Magnetic moments of RbEu2Ta3O10 (P4/mmm)

The starting structure is that of CsBa2Nb3O10 (P4/mmm), with Ba replaced by Eu, Nb replaced by Ta, and Cs replaced by Rb.

Method
VASP relaxed the atoms and the lattice in PBE+U, with PBE PAW potentials (O, Rb_sv, Eu, Ta_pv), a 520 eV cutoff, Gaussian smearing of 0.05 eV, U = 6 eV on Eu f and 6×6×2 k-points along the computed cell's own vectors. The spins are collinear and spin–orbit coupling is left out, so no moment has an orbital part. An atom's moment is the part within a sphere round it, so the atoms' moments needn't add up to the cell's. In a test, a search of spin orders like the one below ended with antiparallel spins for three in four known antiferromagnets, and with parallel ones for seven in eight ferromagnets.

Computing times, on virtual CPUs of a shared server
Method | k-points | Work | Runs | Total CPU time
PBE+U (VASP) | 6×6×2 | 1 cell of 16 atoms, relaxed | 4 | 80 min
A total includes any relaxation, mostly from another method's geometry, and further runs for band edges, spin states, other properties or references, whose cells and meshes can differ.

A machine-learned potential finds that the relaxed structure, once disturbed, distorts and gains about 10 meV per atom or more. The PBE+U formation energy is against the pure elements, each relaxed by the same method. It includes the fitted corrections of Wang et al. (2021) that the Materials Project uses: −0.687 eV for each O. In a test on known compounds, such values lay typically 0.05 eV per atom from measured enthalpies, and over 0.18 in one case of ten. It doesn't show whether the crystal is stable against other compounds.

Structure
The crystal is tetragonal (P4/mmm). Its 16-atom cell in JSON:
{"lattice_angstrom": [[3.964, 0.0, 0.0], [0.0, 3.964, 0.0], [0.0, 0.0, 15.5029]], "species": ["O", "O", "O", "O", "O", "O", "O", "O", "O", "O", "Rb", "Eu", "Eu", "Ta", "Ta", "Ta"], "fractional": [[0.0, 0.0, 0.3991], [0.5, 0.0, 0.2576], [0.5, 0.0, 0.7424], [0.0, 0.5, 0.7424], [0.0, 0.0, 0.1277], [0.0, 0.5, 0.2576], [0.0, 0.0, 0.6009], [0.0, 0.0, 0.8723], [0.0, 0.5, 0.0], [0.5, 0.0, 0.0], [0.5, 0.5, 0.5], [0.5, 0.5, 0.8542], [0.5, 0.5, 0.1458], [0.0, 0.0, 0.2836], [0.0, 0.0, 0.7164], [0.0, 0.0, 0.0]]}

Spin moments in μB, in the same order of atoms:
PBE+U: 0.00 −0.01 −0.01 −0.01 −0.02 −0.01 0.00 −0.02 −0.01 −0.01 0.00 6.72 6.72 0.01 0.01 0.02

Results
Property | Method and value
Net spin moment of the 16-atom cell | PBE+U gives 14.00 μB
Formation energy | PBE+U gives −3.342 eV/atom
Volume | PBE+U gives 15.23 Å³ per atom

In PBE+U the state given has parallel spins, and a gap at the computed k-points. Its spins started with sizes of 7 μB on Eu. The crystal was first relaxed from a start with parallel spins, and one other pattern of signs was then tried at that geometry. The first state is the one given. The other had antiparallel spins that cancel, and lay within 1 meV per atom of Eu of it, above or below. So small a difference leaves the true order open. The relaxation kept the symmetry of the atoms and their starting spins. Any distortions of under 0.02 Å were then averaged out.